Relaxed structures: KNbO3

In KNbO3, one K atom in 6 was replaced by La or Hf. All runs used one cell of 30 atoms, in which the atoms and the lattice relaxed.

KNbO3 (Pm), relaxed in r2SCAN+D3(BJ)-ATM:
{"group": "Pm", "cell": {"a": 4.035, "b": 3.962, "c": 4.037, "beta": 90.23}, "sites": [["K", "1a", 0.0043, 0, 0.9955], ["Nb", "1b", 0.5183, 0.5, 0.4813], ["O", "1a", 0.4832, 0, 0.5168], ["O", "1b", 0.4885, 0.5, 0.0175], ["O", "1b", 0.9827, 0.5, 0.5118]]}

KNbO3 (Pm), relaxed in HSE06:
{"group": "Pm", "cell": {"a": 4.055, "b": 3.945, "c": 4.057, "beta": 90.35}, "sites": [["K", "1a", 0.0065, 0, 0.9934], ["Nb", "1b", 0.5223, 0.5, 0.4776], ["O", "1a", 0.4814, 0, 0.5186], ["O", "1b", 0.4891, 0.5, 0.0225], ["O", "1b", 0.9777, 0.5, 0.5109]]}

La substituting for K in KNbO3 (Pm), 1 in 6, relaxed in r2SCAN:
30
Lattice="-4.0005 0.0024 -5.6727 -4.0005 -0.0024 5.6727 0 8.504 2.8327" pbc="T T T"
K -4.001 2.842 -2.878
O -4.001 5.698 -2.871
O -4.001 0.006 -2.828
O -5.927 1.374 -1.411
O -2.074 1.374 -1.411
O -4.001 2.755 -0.034
Nb -6.01 2.861 -0.028
Nb -1.991 2.861 -0.028
K -4.001 5.657 -0.041
O -5.918 1.37 1.355
O -2.084 1.37 1.355
O -5.989 4.252 1.39
O -2.012 4.252 1.39
O -5.917 7.134 1.426
O -2.084 7.134 1.426
Nb -6.001 -0.001 2.81
Nb -2 -0.001 2.81
K -4.001 2.846 2.822
Nb -6.011 5.642 2.809
Nb -1.991 5.642 2.809
O -4.001 5.75 2.814
La -4.001 8.502 2.806
O -6.001 4.251 4.227
O -2 4.251 4.227
O -5.927 7.13 4.191
O -2.074 7.13 4.191
K -4.001 -0.002 5.647
O -4.001 8.498 5.609
O -4.001 2.807 5.651
K -4.001 5.661 5.659

La substituting for K in KNbO3 (Pm), 1 in 6, relaxed in r2SCAN+D3(BJ)-ATM:
30
Lattice="-3.9933 0.0023 -5.662 -3.9933 -0.0023 5.662 0 8.489 2.8276" pbc="T T T"
K -3.993 2.838 -2.872
O -3.993 5.688 -2.865
O -3.993 0.006 -2.825
O -5.916 1.371 -1.407
O -2.071 1.371 -1.407
La -3.993 0.004 -0.024
O -3.993 2.75 -0.033
Nb -6 2.857 -0.028
Nb -1.987 2.857 -0.028
K -3.993 5.648 -0.041
O -5.906 1.368 1.352
O -2.081 1.368 1.352
O -5.979 4.244 1.388
O -2.008 4.244 1.388
O -5.907 7.12 1.422
O -2.08 7.12 1.422
Nb -5.99 -0.001 2.805
Nb -1.996 -0.001 2.805
K -3.993 2.842 2.817
Nb -6 5.633 2.803
Nb -1.987 5.633 2.803
O -3.993 5.737 2.808
O -5.99 4.243 4.219
O -1.997 4.243 4.219
O -5.916 7.117 4.183
O -2.071 7.117 4.183
K -3.993 -0.002 5.636
O -3.993 2.8 5.641
K -3.993 5.652 5.648
O -3.993 8.483 5.599

La substituting for K in KNbO3 (Pm), 1 in 6, relaxed in HSE06:
30
Lattice="-3.99 -0.001 -5.6496 -3.99 0.001 5.6496 0 8.4679 2.8263" pbc="T T T"
K -3.99 2.829 -2.863
O -3.99 5.665 -2.856
O -3.99 0.002 -2.802
O -5.918 1.365 -1.401
O -2.062 1.365 -1.401
O -3.99 2.735 -0.03
Nb -5.996 2.847 -0.025
Nb -1.984 2.847 -0.025
K -3.99 5.632 -0.038
O -5.911 1.366 1.35
O -2.07 1.366 1.35
O -5.972 4.234 1.388
O -2.008 4.234 1.388
O -5.91 7.102 1.425
O -2.07 7.102 1.425
Nb -5.985 0.001 2.799
Nb -1.995 0.001 2.799
K -3.99 2.836 2.812
Nb -5.996 5.62 2.8
Nb -1.984 5.62 2.8
O -3.99 5.735 2.805
La -3.99 8.467 2.801
O -5.985 4.234 4.212
O -1.995 4.234 4.212
O -5.918 7.103 4.176
O -2.062 7.103 4.176
K -3.99 0.001 5.623
O -3.99 2.804 5.63
K -3.99 5.639 5.638
O -3.99 8.465 5.575

Hf substituting for K in KNbO3 (Pm), 1 in 6, spin-polarized, relaxed in r2SCAN (doubtful: the result may have an error that comes from the set-up or the analysis):
30
Lattice="-3.9988 0.0036 -5.7189 -3.9988 -0.0036 5.7189 0 8.4505 2.8542" pbc="T T T"
O -3.999 0.118 -3.066
K -3.999 2.88 -2.903
Nb -5.921 0.029 -2.801
Nb -2.077 0.029 -2.801
O -3.999 5.677 -2.845
O -6.011 1.493 -1.6
O -1.987 1.493 -1.6
O -3.999 2.953 -0.203
Nb -5.964 2.836 -0.085
Nb -2.033 2.836 -0.085
K -3.999 5.648 -0.042
O -5.543 1.169 1.154
O -2.455 1.169 1.154
O -5.911 7.138 1.422
O -2.086 7.138 1.422
O -5.945 4.205 1.451
O -2.053 4.205 1.451
K -3.999 2.818 2.804
Nb -6.014 5.598 2.809
Nb -1.983 5.598 2.809
O -3.999 5.983 2.881
Hf -3.999 8.069 3.627
O -5.827 7.096 4.24
O -2.17 7.096 4.24
O -5.901 4.27 4.277
O -2.096 4.27 4.277
K -3.999 0.01 5.659
O -3.999 8.267 5.651
O -3.999 2.701 5.813
K -3.999 5.512 5.784

Hf substituting for K in KNbO3 (Pm), 1 in 6, spin-polarized, relaxed in PBEsol (doubtful: the result may have an error that comes from the set-up or the analysis):
30
Lattice="-3.9878 -0.0037 -5.695 -3.9878 0.0037 5.695 0 8.4211 2.8531" pbc="T T T"
O -3.988 0.131 -3.052
K -3.988 2.87 -2.88
Nb -5.909 0.032 -2.799
Nb -2.067 0.032 -2.799
O -3.988 5.646 -2.837
O -5.997 1.488 -1.585
O -1.978 1.488 -1.585
O -3.988 2.942 -0.199
Nb -5.95 2.822 -0.077
Nb -2.026 2.822 -0.077
K -3.988 5.623 -0.036
O -5.525 1.169 1.16
O -2.451 1.169 1.16
O -5.93 4.184 1.449
O -2.046 4.184 1.449
O -5.896 7.107 1.419
O -2.08 7.107 1.419
K -3.988 2.814 2.797
Nb -5.997 5.584 2.802
Nb -1.978 5.584 2.802
O -3.988 5.96 2.869
Hf -3.988 8.031 3.624
O -5.821 7.072 4.227
O -2.155 7.072 4.227
O -5.881 4.264 4.264
O -2.095 4.264 4.264
K -3.988 0.018 5.632
O -3.988 8.234 5.647
O -3.988 2.695 5.797
K -3.988 5.489 5.769

Hf substituting for K in KNbO3 (Pm), 1 in 6, spin-polarized, relaxed in r2SCAN+D3(BJ)-ATM (doubtful: the result may have an error that comes from the set-up or the analysis):
30
Lattice="-3.9917 0.0022 -5.7043 -3.9917 -0.0022 5.7043 0 8.4367 2.8489" pbc="T T T"
O -3.992 0.126 -3.062
K -3.992 2.875 -2.893
Nb -5.911 0.031 -2.797
Nb -2.072 0.031 -2.797
O -3.992 5.666 -2.838
O -6.004 1.495 -1.598
O -1.979 1.495 -1.598
O -3.992 2.95 -0.203
Nb -5.955 2.831 -0.083
Nb -2.028 2.831 -0.083
K -3.992 5.64 -0.041
O -5.531 1.165 1.148
O -2.452 1.165 1.148
O -5.934 4.195 1.448
O -2.049 4.195 1.448
O -5.894 7.13 1.425
O -2.089 7.13 1.425
K -3.992 2.814 2.797
Nb -6.004 5.588 2.803
Nb -1.98 5.588 2.803
O -3.992 5.969 2.874
Hf -3.992 8.052 3.612
O -5.819 7.081 4.233
O -2.164 7.081 4.233
O -5.888 4.264 4.269
O -2.095 4.264 4.269
K -3.992 0.01 5.642
O -3.992 8.252 5.639
O -3.992 2.696 5.804
K -3.992 5.506 5.773

Hf substituting for K in KNbO3 (Pm), 1 in 6, spin-polarized, relaxed in HSE06 (doubtful: the result may have an error that comes from the set-up or the analysis):
30
Lattice="-3.9847 0.0011 -5.7051 -3.9847 -0.0011 5.7051 0 8.432 2.851" pbc="T T T"
O -3.985 0.103 -3.038
K -3.985 2.868 -2.899
Nb -5.903 0.027 -2.787
Nb -2.066 0.027 -2.787
O -3.985 5.665 -2.831
O -5.982 1.481 -1.597
O -1.988 1.481 -1.597
O -3.985 2.935 -0.189
Nb -5.943 2.83 -0.086
Nb -2.026 2.83 -0.086
K -3.985 5.628 -0.04
O -5.543 1.175 1.16
O -2.426 1.175 1.16
O -5.928 4.209 1.447
O -2.042 4.209 1.447
O -5.897 7.123 1.414
O -2.073 7.123 1.414
K -3.985 2.812 2.798
Nb -5.994 5.579 2.801
Nb -1.976 5.579 2.801
O -3.985 5.957 2.871
Hf -3.985 8.052 3.619
O -5.791 7.087 4.226
O -2.178 7.087 4.226
O -5.89 4.254 4.266
O -2.08 4.254 4.266
O -3.985 8.273 5.643
K -3.985 0.017 5.655
O -3.985 2.705 5.786
K -3.985 5.501 5.77
